Crystal record: Al3NP2 (P63mc)

The starting structure is that of AlP (P6_3mc), with 1/3 of the P replaced by N in one ordered arrangement.

We optimised the atoms and lattice with plane-wave r2SCAN in our DFT code, keeping the symmetry. We then ran the hybrid HSE06 (VASP) on the result. For comparison we relaxed it with PBEsol (our DFT code).

Computing times, on virtual CPUs of a shared AMD EPYC server
Method | k-points | One run
r2SCAN (our DFT code) | 8×8×2 | 36 s on 1 CPU
r2SCAN (VASP) | 8×8×2 | not given
PBEsol (our DFT code) | 8×8×2 | 23 s on 1 CPU
HLE17 (VASP) | 8×8×2 | not given
HSE06 (VASP) | 5×5×1 | not given
r2SCANh (VASP) | 5×5×1 | not given
One run is the wall time to compute the 12-atom cell from scratch, at fixed geometry with those k-points, plus any analysis of its bands, orbitals and charges, which differs between methods.

The formation energy's elemental references include orthorhombic P.

The crystal is hexagonal (P63mc). Its primitive cell in POSCAR format:
Al3NP2
1.0
3.6167 0 0
-1.8083 3.1321 0
0 0 17.8688
N Al P
2 6 4
Direct
0.3333 0.6667 0.1241
0.6667 0.3333 0.6241
0.3333 0.6667 0.0187
0.6667 0.3333 0.1503
0.3333 0.6667 0.3336
0.6667 0.3333 0.5187
0.3333 0.6667 0.6503
0.6667 0.3333 0.8336
0.6667 0.3333 0.2824
0.3333 0.6667 0.4659
0.3333 0.6667 0.7824
0.6667 0.3333 0.9659

Property | Method and value
Band gap (eV) | r2SCAN gives 0.59, HSE06 gives 0.92, PBEsol gives 0.05
Formation energy (eV/atom) | r2SCAN gives −0.723, PBEsol gives −0.588
Volume per atom (Å³) | r2SCAN gives 16.87, PBEsol gives 16.80
Bulk modulus (GPa) | PBEsol gives 103

In r2SCAN the gap is direct; the valence edge is mainly P p; the conduction edge is mainly Al s and N s. mBJ in the program VASP has no result, as it failed a test of convergence.

At 0 K, r2SCAN finds no imaginary vibration at the zone centre.